Relaxed structures: Ag5InF8

In Ag5InF8, every Ag atom was replaced by Na, Cu or Au. Each began in the structure of Ag5InF8, and the atoms and the lattice relaxed within its symmetry.

Na5InF8 (started in C2/m), relaxed in PBEsol (GPAW) (doubtful: it relaxed to a cell whose proportions differ from the given one's by over 8%):
{"group": "R-3m", "cell": {"a": 6.598, "c": 16.713}, "sites": [["F", "6c", 0, 0, 0.2664], ["F", "18h", 0.0399, 0.5199, 0.2415], ["In", "3b", 0, 0, 0.5], ["Na", "6c", 0, 0, 0.1375], ["Na", "9e", 0, 0.5, 0]]}

Na5InF8 (C2/m), relaxed in r2SCAN (VASP):
{"group": "C2/m", "cell": {"a": 11.324, "b": 6.538, "c": 6.676, "beta": 124.42}, "sites": [["F", "4i", 0.2238, 0, 0.7286], ["F", "4i", 0.2346, 0, 0.204], ["F", "8j", 0.0023, 0.2215, 0.7286], ["In", "2c", 0, 0, 0.5], ["Na", "2a", 0, 0, 0], ["Na", "4e", 0.25, 0.25, 0], ["Na", "4i", 0.1358, 0.5, 0.4069]]}

Cu5InF8 (C2/m), unstable to distortion according to a learned potential, relaxed in PBEsol (GPAW) (doubtful: it relaxed to a cell whose proportions differ from the given one's by over 8%):
{"group": "C2/m", "cell": {"a": 9.227, "b": 6.676, "c": 7.026, "beta": 117.75}, "sites": [["Cu", "2a", 0, 0, 0], ["Cu", "4e", 0.25, 0.25, 0], ["Cu", "4i", 0.0635, 0.5, 0.365], ["F", "4i", 0.234, 0, 0.1419], ["F", "4i", 0.2354, 0, 0.7561], ["F", "8j", 0.0622, 0.2194, 0.3371], ["In", "2c", 0, 0, 0.5]]}

Cu5InF8 (C2/m), unstable to distortion according to a learned potential, relaxed in r2SCAN (VASP) (doubtful: it relaxed to a cell whose proportions differ from the given one's by over 8%):
{"group": "C2/m", "cell": {"a": 9.219, "b": 6.696, "c": 7.035, "beta": 117.79}, "sites": [["Cu", "2a", 0, 0, 0], ["Cu", "4e", 0.25, 0.25, 0], ["Cu", "4i", 0.066, 0.5, 0.3653], ["F", "4i", 0.2334, 0, 0.1387], ["F", "4i", 0.236, 0, 0.7558], ["F", "8j", 0.0621, 0.22, 0.3384], ["In", "2c", 0, 0, 0.5]]}

Au5InF8 (C2/m), unstable to distortion according to a learned potential, relaxed in PBEsol (GPAW) (doubtful: it relaxed to a cell whose proportions differ from the given one's by over 8%):
{"group": "C2/m", "cell": {"a": 9.594, "b": 6.889, "c": 7.958, "beta": 105.21}, "sites": [["Au", "2a", 0, 0, 0], ["Au", "4e", 0.25, 0.25, 0], ["Au", "4i", 0.1372, 0.5, 0.6247], ["F", "4i", 0.0723, 0, 0.2749], ["F", "4i", 0.16, 0.5, 0.0706], ["F", "8j", 0.1546, 0.2018, 0.6182], ["In", "2c", 0, 0, 0.5]]}

Au5InF8 (C2/m), unstable to distortion according to a learned potential, relaxed in r2SCAN (VASP) (doubtful: two programs disagree under PBEsol):
{"group": "C2/m", "cell": {"a": 9.705, "b": 6.893, "c": 7.797, "beta": 101.08}, "sites": [["Au", "2a", 0, 0, 0], ["Au", "4e", 0.25, 0.25, 0], ["Au", "4i", 0.1351, 0.5, 0.6162], ["F", "4i", 0.0774, 0, 0.2688], ["F", "4i", 0.1645, 0.5, 0.0782], ["F", "8j", 0.1473, 0.2038, 0.6129], ["In", "2c", 0, 0, 0.5]]}

Na5InF8 (C2/m), held on the lattice of Ag5InF8, relaxed in HSE06 (VASP):
{"group": "C2/m", "cell": {"a": 10.359, "b": 7.502, "c": 7.257, "beta": 123.14}, "sites": [["F", "4i", 0.238, 0, 0.7256], ["F", "4i", 0.2404, 0.5, 0.8079], ["F", "8j", 0.0107, 0.1947, 0.2975], ["In", "2c", 0, 0, 0.5], ["Na", "2a", 0, 0, 0], ["Na", "4e", 0.25, 0.25, 0], ["Na", "4i", 0.1277, 0.5, 0.4342]]}

Na5InF8 (C2/m), held on the lattice of Ag5InF8, relaxed in PBEsol (GPAW):
{"group": "C2/m", "cell": {"a": 9.638, "b": 7.384, "c": 7.084, "beta": 120.44}, "sites": [["F", "4i", 0.2145, 0.5, 0.7899], ["F", "4i", 0.2434, 0, 0.7391], ["F", "8j", 0.0178, 0.1926, 0.2926], ["In", "2c", 0, 0, 0.5], ["Na", "2a", 0, 0, 0], ["Na", "4e", 0.25, 0.25, 0], ["Na", "4i", 0.0986, 0.5, 0.4026]]}

Na5InF8 (C2/m), held on the lattice of Ag5InF8, relaxed in r2SCAN (VASP):
{"group": "C2/m", "cell": {"a": 9.63, "b": 7.497, "c": 7.242, "beta": 123.34}, "sites": [["F", "4i", 0.2109, 0.5, 0.7899], ["F", "4i", 0.2468, 0.5, 0.2523], ["F", "8j", 0.0183, 0.1889, 0.2959], ["In", "2c", 0, 0, 0.5], ["Na", "2a", 0, 0, 0], ["Na", "4e", 0.25, 0.25, 0], ["Na", "4i", 0.0924, 0.5, 0.3956]]}
